Relaxed structures: Mo3AlC2

In Mo3AlC2, every Mo atom was replaced by V, Cr or W. Each began in the structure of Mo3AlC2, and the atoms and the lattice relaxed within its symmetry.

W3AlC2 (P63/mmc), relaxed in PBEsol (Quantum ESPRESSO):
{"group": "P6_3/mmc", "cell": {"a": 3.033, "c": 18.511}, "sites": [["Al", "2b", 0, 0, 0.25], ["C", "4f", "1/3", "2/3", 0.5697], ["W", "2a", 0, 0, 0], ["W", "4f", "1/3", "2/3", 0.132]]}

V3AlC2 (P63/mmc), held on the lattice of Mo3AlC2, relaxed in PBEsol (Quantum ESPRESSO):
{"group": "P6_3/mmc", "cell": {"a": 3.029, "c": 18.412}, "sites": [["Al", "2b", 0, 0, 0.25], ["C", "4f", "1/3", "2/3", 0.5677], ["V", "2a", 0, 0, 0], ["V", "4f", "1/3", "2/3", 0.1234]]}
